Relaxed structures from a DFT study of interstitial As in InN (P63mc)

They can include metastable forms and reference structures, such as a clean host or a free molecule. Learned potentials proposed many of the starting structures, and made any amorphous part.

A periodic cell (AsIn36N36, charge +2, net moment 1 μB), relaxed in HSE06:
73
Lattice="10.6423 0 0 5.3212 9.2165 0 0 0 11.4437" pbc="T T T"
In 7.039 2.037 0.014
In 5.32 5.14 0.01
In 12.391 5.062 0.024
In 10.645 8.149 0.02
In 14.159 8.144 0.004
In 7.049 8.208 0.069
As 1.312 2.243 1.283
N 10.234 2.266 1.783
N 3.761 1.996 2.207
N 7.123 2.036 2.167
N 5.306 5.115 2.172
N 8.817 5.138 2.158
N 12.407 5.09 2.215
N 7.13 8.12 2.225
N 10.669 8.149 2.184
N 14.218 8.174 2.169
In 8.847 0.982 2.842
In 7.067 4.083 2.849
In 5.466 0.951 2.921
In 3.57 4.066 2.89
In 10.556 4.205 2.907
In 5.329 7.138 2.899
In 8.915 7.118 2.896
In 12.445 7.141 2.865
In 2.213 0.743 3.154
N 8.902 1.016 5.015
N 7.084 4.095 5.008
N 12.418 7.157 5.022
N 5.329 0.993 5.077
N 3.561 4.071 5.052
N 10.628 4.078 5.054
N 5.343 7.157 5.057
N 8.866 7.181 5.058
N 1.817 1.004 5.187
In 7.101 2.059 5.683
In 5.325 5.111 5.741
In 8.829 5.127 5.713
In 12.438 5.117 5.695
In 14.194 8.159 5.691
In 10.641 2.042 5.758
In 3.608 2.067 5.817
In 7.091 8.139 5.83
In 10.657 8.163 5.756
N 7.029 2.064 7.835
N 14.167 8.119 7.847
N 5.309 5.121 7.906
N 12.429 5.116 7.853
N 8.794 5.164 7.864
N 10.63 8.162 7.917
N 3.523 2.044 7.984
N 10.573 2.059 8.007
N 7.064 8.226 7.992
In 8.724 0.932 8.42
In 10.607 4.217 8.45
In 5.315 0.99 8.571
In 1.743 1.054 8.591
In 3.54 4.116 8.599
In 7.069 4.088 8.586
In 12.4 7.136 8.6
In 5.294 7.156 8.611
In 8.845 7.183 8.625
N 8.643 0.896 10.588
N 10.562 4.24 10.611
N 5.327 0.961 10.73
In 10.198 2.198 10.797
N 3.556 4.101 10.765
N 7.079 4.077 10.758
N 12.4 7.104 10.77
N 5.314 7.185 10.775
N 8.816 7.231 10.786
N 1.603 1.155 11.048
In 3.72 2.086 11.43
In 8.805 5.179 11.442

A periodic cell (AsIn36N36, charge +3), relaxed in DD-RSH-CAM:
73
Lattice="10.6423 0 0 5.3212 9.2165 0 0 0 11.4437" pbc="T T T"
In 14.22 8.209 0.01
In 3.552 2.05 0.126
As 0.6 0.368 1.256
N 7.166 2.058 2.143
N 8.895 5.13 2.146
N 12.419 5.085 2.145
N 5.368 5.169 2.142
N 10.618 8.206 2.144
N 14.136 8.16 2.202
N 3.635 2.094 2.29
N 6.988 8.49 2.347
N 10.853 1.81 2.383
In 5.409 1.026 2.849
In 7.109 4.101 2.828
In 10.675 4.055 2.801
In 3.597 4.164 2.85
In 12.36 7.131 2.835
In 8.855 7.209 2.795
In 8.831 0.983 2.933
In 5.271 7.154 2.922
In 2.088 1.192 3.407
N 5.346 1.02 5.005
N 3.56 4.12 5.007
N 7.092 4.093 4.983
N 10.656 4.072 4.981
N 12.384 7.15 4.989
N 8.853 7.192 4.971
N 8.858 1.019 5.081
N 5.313 7.158 5.071
N 1.82 1.047 5.525
In 8.866 5.12 5.604
In 7.085 2.07 5.711
In 5.337 5.102 5.712
In 12.431 5.124 5.684
In 10.651 8.203 5.684
In 14.143 8.161 5.674
In 10.55 2.099 5.769
In 3.741 2.16 5.812
In 7.091 8.08 5.768
N 8.841 5.106 7.767
N 12.46 5.134 7.847
N 10.674 8.217 7.849
N 14.153 8.163 7.814
N 7.037 2.063 7.862
N 5.309 5.061 7.864
In 1.801 1.032 8.005
N 3.601 2.078 7.951
N 7.094 8.128 8.048
N 10.592 2.074 8.065
In 8.735 0.953 8.47
In 10.648 4.235 8.454
In 5.206 7.088 8.48
In 8.984 7.106 8.463
In 5.324 1.013 8.638
In 3.542 4.103 8.638
In 7.097 4.095 8.559
In 12.415 7.165 8.577
N 8.797 1.004 10.636
N 10.661 4.209 10.641
N 5.274 7.112 10.646
N 8.977 7.123 10.649
In 10.56 2.143 10.652
N 7.113 4.102 10.726
N 12.452 7.185 10.743
In 7.141 8.062 10.714
N 5.287 1.038 10.798
N 3.543 4.056 10.797
N 1.671 0.97 11.253
In 7.094 2.061 11.421
In 5.333 5.105 11.421
In 8.87 5.113 11.423
In 12.443 5.144 11.431
In 10.681 8.202 11.431

A periodic cell (AsIn36N36, charge +2, net moment 1 μB), relaxed in DD-RSH-CAM:
73
Lattice="10.6423 0 0 5.3212 9.2165 0 0 0 11.4437" pbc="T T T"
In 14.221 8.211 0.013
In 3.557 2.052 0.128
As 0.61 0.358 1.253
N 7.164 2.06 2.143
N 8.896 5.13 2.145
N 12.419 5.086 2.144
N 5.368 5.169 2.141
N 10.617 8.208 2.144
N 14.133 8.159 2.205
N 3.634 2.095 2.293
N 10.852 1.805 2.377
N 6.995 8.492 2.36
In 7.109 4.102 2.828
In 10.675 4.051 2.798
In 12.357 7.13 2.837
In 8.852 7.21 2.795
In 5.409 1.027 2.851
In 8.83 0.983 2.929
In 3.596 4.166 2.851
In 5.271 7.153 2.923
In 2.084 1.195 3.41
N 5.346 1.02 5.006
N 3.558 4.12 5.006
N 7.09 4.092 4.983
N 10.655 4.068 4.977
N 12.382 7.148 4.99
N 8.852 7.191 4.971
N 8.856 1.018 5.078
N 5.31 7.157 5.072
N 1.815 1.044 5.529
In 8.866 5.118 5.601
In 7.086 2.069 5.711
In 5.335 5.101 5.713
In 12.428 5.121 5.684
In 10.649 8.202 5.683
In 14.142 8.161 5.675
In 10.545 2.098 5.775
In 3.739 2.159 5.809
In 7.09 8.077 5.775
N 8.843 5.106 7.764
N 12.46 5.135 7.848
N 10.676 8.219 7.847
N 14.152 8.165 7.815
N 3.604 2.08 7.949
N 7.039 2.063 7.862
N 5.309 5.062 7.865
In 1.803 1.034 8.008
N 10.592 2.075 8.067
N 7.096 8.128 8.059
In 8.737 0.953 8.473
In 10.648 4.235 8.456
In 5.203 7.087 8.48
In 8.989 7.103 8.463
In 5.325 1.012 8.636
In 3.542 4.103 8.638
In 7.098 4.096 8.556
In 12.414 7.165 8.578
N 8.797 1.006 10.638
N 10.659 4.206 10.642
N 5.272 7.115 10.646
N 8.976 7.124 10.648
In 10.566 2.14 10.651
N 7.112 4.104 10.723
N 12.452 7.187 10.745
In 7.141 8.07 10.684
N 5.288 1.037 10.797
N 3.542 4.058 10.798
N 1.681 0.969 11.254
In 7.094 2.063 11.421
In 5.334 5.108 11.421
In 8.869 5.115 11.423
In 12.441 5.145 11.43
In 10.68 8.201 11.431

A periodic cell (AsIn36N36, charge -1), relaxed in DD-RSH-CAM:
73
Lattice="10.6423 0 0 5.3212 9.2165 0 0 0 11.4437" pbc="T T T"
In 5.266 5.146 0.025
In 12.344 5.103 0.047
In 10.626 8.211 0.013
In 7.048 8.262 0.044
In 3.371 2.073 0.078
In 14.201 8.308 0.058
N 11.477 2.885 1.306
As 10.736 1.292 1.928
N 8.881 5.011 2.136
N 3.597 2.009 2.237
N 6.999 2.069 2.157
N 5.297 5.12 2.187
N 12.495 5.259 2.209
N 7.228 7.977 2.203
N 10.644 8.175 2.187
N 14.159 8.185 2.235
In 3.516 4.077 2.846
In 7.065 4.097 2.844
In 10.729 4.154 2.788
In 5.325 0.993 2.876
In 8.965 7.019 2.864
In 5.327 7.18 2.86
In 12.419 7.207 2.908
In 8.578 0.974 3.044
In 2.146 0.722 3.134
N 10.663 4.049 4.974
N 3.557 4.083 5.022
N 7.069 4.083 5.016
N 8.908 7.125 5.035
N 5.314 7.156 5.041
N 5.327 0.996 5.05
N 12.399 7.174 5.076
N 1.873 0.939 5.245
N 8.796 0.992 5.18
In 10.658 1.989 5.641
In 5.308 5.117 5.733
In 8.863 5.074 5.663
In 12.432 5.114 5.678
In 3.611 2.072 5.78
In 7.037 2.067 5.785
In 7.114 8.073 5.781
In 14.182 8.142 5.777
In 10.639 8.183 5.779
N 10.622 2.057 7.842
N 8.789 5.144 7.81
N 12.44 5.156 7.83
N 3.565 2.078 7.914
N 7.019 2.071 7.924
N 5.282 5.129 7.908
N 7.072 8.126 7.913
N 10.622 8.197 7.946
N 14.17 8.167 7.925
In 1.79 0.99 8.443
In 10.615 4.178 8.368
In 8.81 1.023 8.489
In 3.514 4.107 8.623
In 7.057 4.115 8.597
In 5.291 7.163 8.645
In 8.853 7.153 8.624
In 12.399 7.164 8.649
In 5.277 1.028 8.673
N 10.58 4.339 10.467
N 1.772 1 10.57
N 8.804 1.093 10.637
N 5.238 1.063 10.826
N 3.495 4.112 10.789
N 7.044 4.131 10.764
N 5.287 7.201 10.806
N 8.827 7.212 10.779
N 12.43 7.208 10.808
In 10.641 2.229 10.891
In 7.052 2.07 11.426
In 8.836 5.149 11.406

A periodic cell (AsIn36N36, charge +1), relaxed in DD-RSH-CAM:
73
Lattice="10.6423 0 0 5.3212 9.2165 0 0 0 11.4437" pbc="T T T"
In 7.032 2.034 0.019
In 3.664 2.08 0.027
In 12.381 5.007 0.042
In 5.312 5.133 0.01
In 8.808 5.174 0.006
In 14.157 8.143 0.001
In 10.648 8.15 0.018
In 7.05 8.209 0.078
As 11.895 2.22 1.369
N 10.093 2.366 1.681
N 3.803 2.009 2.219
N 7.12 2.042 2.168
N 5.302 5.117 2.174
N 12.412 5.107 2.234
N 8.807 5.165 2.165
N 7.145 8.085 2.229
N 10.681 8.155 2.186
N 14.23 8.19 2.17
In 8.877 1.018 2.813
In 7.068 4.085 2.837
In 5.47 0.958 2.923
In 3.57 4.051 2.885
In 10.545 4.212 2.879
In 5.339 7.14 2.894
In 8.925 7.134 2.902
In 12.459 7.154 2.864
In 2.175 0.768 3.115
N 8.914 1.019 5.004
N 7.088 4.093 5.004
N 10.632 4.074 5.038
N 12.427 7.161 5.027
N 5.345 0.989 5.087
N 3.568 4.066 5.056
N 5.35 7.156 5.059
N 8.881 7.179 5.068
N 1.832 0.989 5.187
In 10.661 2.034 5.748
In 7.114 2.056 5.682
In 5.328 5.109 5.739
In 8.837 5.123 5.704
In 12.441 5.114 5.681
In 14.203 8.166 5.69
In 3.61 2.053 5.812
In 7.103 8.142 5.828
In 10.668 8.165 5.767
N 7.032 2.061 7.837
N 12.433 5.113 7.841
N 14.169 8.119 7.849
N 5.311 5.117 7.905
N 8.794 5.16 7.853
N 10.636 8.16 7.929
N 3.521 2.036 7.979
N 10.582 2.054 7.989
N 7.068 8.22 7.991
In 8.737 0.937 8.429
In 10.609 4.206 8.438
In 1.742 1.048 8.632
In 5.312 0.994 8.588
In 3.54 4.105 8.599
In 7.073 4.086 8.589
In 12.405 7.126 8.611
In 5.299 7.155 8.613
In 8.847 7.178 8.629
N 8.641 0.898 10.582
N 10.548 4.261 10.577
N 5.305 0.971 10.742
In 10.199 2.216 10.839
N 3.56 4.096 10.756
N 7.079 4.078 10.76
N 12.402 7.08 10.783
N 5.312 7.177 10.776
N 8.82 7.225 10.787
N 1.599 1.121 11.015

A periodic cell (AsIn36N36, net moment 1 μB), relaxed in DD-RSH-CAM:
73
Lattice="10.6423 0 0 5.3212 9.2165 0 0 0 11.4437" pbc="T T T"
In 3.524 2.079 0.006
In 5.312 5.158 0.013
In 12.418 5.156 0.011
In 10.631 8.208 0.003
In 7.07 8.253 0.024
In 14.191 8.272 0.014
N 11.437 2.508 1.711
As 10.429 0.959 1.802
N 3.66 2.083 2.167
N 6.997 2.07 2.176
N 8.892 5.043 2.157
N 5.334 5.162 2.177
N 12.454 5.168 2.166
N 7.2 8.123 2.203
N 14.088 8.112 2.205
N 10.63 8.175 2.175
In 3.559 4.127 2.838
In 10.704 4.129 2.838
In 5.305 0.991 2.869
In 7.075 4.104 2.858
In 8.916 7.08 2.867
In 12.364 7.13 2.89
In 5.313 7.215 2.853
In 2.082 0.953 2.964
In 8.426 0.877 3.178
N 5.308 1.01 5.039
N 3.552 4.11 5.012
N 7.072 4.104 5.027
N 10.634 4.062 5.007
N 8.885 7.149 5.034
N 5.307 7.182 5.025
N 1.801 1.021 5.082
N 12.386 7.162 5.059
N 8.767 1.001 5.26
In 10.625 2.02 5.705
In 3.573 2.086 5.738
In 5.311 5.144 5.728
In 8.855 5.106 5.7
In 12.416 5.11 5.7
In 7.099 8.155 5.705
In 6.999 2.101 5.809
In 14.169 8.125 5.785
In 10.63 8.191 5.759
N 3.571 2.082 7.879
N 7.033 2.087 7.936
N 10.639 2.062 7.891
N 5.305 5.141 7.898
N 8.825 5.139 7.857
N 12.428 5.144 7.856
N 7.082 8.164 7.858
N 10.624 8.203 7.921
N 14.175 8.17 7.923
In 1.814 1.001 8.463
In 8.816 1.026 8.493
In 10.628 4.164 8.467
In 5.296 1.029 8.635
In 3.537 4.117 8.595
In 7.071 4.125 8.612
In 5.313 7.181 8.615
In 8.849 7.173 8.598
In 12.397 7.173 8.612
N 1.861 1.015 10.599
N 8.849 1.09 10.64
N 10.641 4.244 10.616
N 5.317 1.047 10.788
N 3.542 4.126 10.761
N 7.082 4.125 10.775
N 5.31 7.203 10.776
N 8.844 7.197 10.761
N 12.422 7.211 10.766
In 10.738 2.164 10.963
In 7.108 2.066 11.441
In 8.86 5.147 11.429

A periodic cell (AsIn36N36, charge +2, net moment 1 μB), relaxed in DD-RSH-CAM:
73
Lattice="10.6423 0 0 5.3212 9.2165 0 0 0 11.4437" pbc="T T T"
In 7.04 2.037 0.013
In 5.321 5.141 0.01
In 12.391 5.058 0.026
In 10.645 8.149 0.019
In 14.158 8.145 0.003
In 7.05 8.209 0.072
As 1.316 2.24 1.278
N 10.244 2.264 1.777
N 3.752 1.997 2.206
N 7.123 2.036 2.168
N 5.305 5.113 2.172
N 8.82 5.134 2.158
N 12.408 5.093 2.217
N 7.13 8.115 2.228
N 10.667 8.151 2.184
N 14.219 8.176 2.169
In 8.848 0.983 2.841
In 7.067 4.083 2.848
In 5.462 0.954 2.918
In 3.569 4.067 2.89
In 10.56 4.203 2.908
In 5.329 7.138 2.899
In 8.915 7.115 2.893
In 12.444 7.144 2.864
In 2.206 0.741 3.159
N 8.903 1.018 5.016
N 7.084 4.095 5.007
N 12.418 7.159 5.022
N 5.328 0.993 5.076
N 3.561 4.072 5.053
N 10.628 4.078 5.057
N 5.343 7.157 5.058
N 8.867 7.181 5.057
N 1.817 1.002 5.196
In 7.1 2.059 5.681
In 5.325 5.111 5.741
In 8.829 5.128 5.713
In 12.438 5.118 5.694
In 14.194 8.159 5.69
In 10.641 2.042 5.763
In 3.608 2.067 5.818
In 7.092 8.137 5.831
In 10.657 8.164 5.756
N 7.027 2.065 7.833
N 14.167 8.118 7.847
N 5.309 5.121 7.906
N 12.43 5.117 7.851
N 8.793 5.164 7.863
N 10.63 8.161 7.918
N 3.524 2.045 7.986
N 10.572 2.059 8.016
N 7.064 8.223 7.994
In 8.721 0.93 8.419
In 10.607 4.219 8.448
In 5.315 0.99 8.57
In 1.745 1.052 8.591
In 3.539 4.117 8.598
In 7.068 4.088 8.586
In 12.399 7.136 8.6
In 5.294 7.157 8.612
In 8.845 7.183 8.626
N 8.641 0.896 10.585
N 10.561 4.242 10.607
N 5.329 0.961 10.73
In 10.201 2.196 10.786
N 3.558 4.105 10.763
N 7.08 4.078 10.759
N 12.4 7.102 10.772
N 5.315 7.187 10.777
N 8.816 7.23 10.788
N 1.603 1.158 11.053
In 3.721 2.089 11.426
In 8.807 5.177 11.441
